Relaxed structures: Cs2KTiF6

In Cs2KTiF6, every Ti atom was replaced by Ga or Sb. Each began in the structure of Cs2KTiF6, and the atoms and the lattice relaxed within its symmetry.

Cs2KTiF6 (Fm-3m), spin-polarized, relaxed in r2SCAN-L (VASP):
{"group": "Fm-3m", "cell": {"a": 9.075}, "sites": [["Cs", "8c", 0.25, 0.25, 0.25], ["F", "24e", 0, 0, 0.2815], ["K", "4a", 0, 0, 0], ["Ti", "4b", 0, 0, 0.5]]}

Cs2KGaF6 (Fm-3m), relaxed in PBEsol (GPAW):
{"group": "Fm-3m", "cell": {"a": 8.973}, "sites": [["Cs", "8c", 0.25, 0.25, 0.25], ["F", "24e", 0, 0, 0.2844], ["Ga", "4b", 0, 0, 0.5], ["K", "4a", 0, 0, 0]]}

Cs2KGaF6 (Fm-3m), relaxed in r2SCAN-L (VASP):
{"group": "Fm-3m", "cell": {"a": 8.971}, "sites": [["Cs", "8c", 0.25, 0.25, 0.25], ["F", "24e", 0, 0, 0.2863], ["Ga", "4b", 0, 0, 0.5], ["K", "4a", 0, 0, 0]]}

Cs2KSbF6 (Fm-3m), relaxed in r2SCAN (VASP):
{"group": "Fm-3m", "cell": {"a": 9.467}, "sites": [["Cs", "8c", 0.25, 0.25, 0.25], ["F", "24e", 0, 0, 0.2688], ["K", "4a", 0, 0, 0], ["Sb", "4b", 0, 0, 0.5]]}

Cs2KSbF6 (Fm-3m), relaxed in PBEsol (GPAW):
{"group": "Fm-3m", "cell": {"a": 9.442}, "sites": [["Cs", "8c", 0.25, 0.25, 0.25], ["F", "24e", 0, 0, 0.2682], ["K", "4a", 0, 0, 0], ["Sb", "4b", 0, 0, 0.5]]}

Cs2KSbF6 (Fm-3m), relaxed in r2SCAN-L (VASP):
{"group": "Fm-3m", "cell": {"a": 9.456}, "sites": [["Cs", "8c", 0.25, 0.25, 0.25], ["F", "24e", 0, 0, 0.2679], ["K", "4a", 0, 0, 0], ["Sb", "4b", 0, 0, 0.5]]}
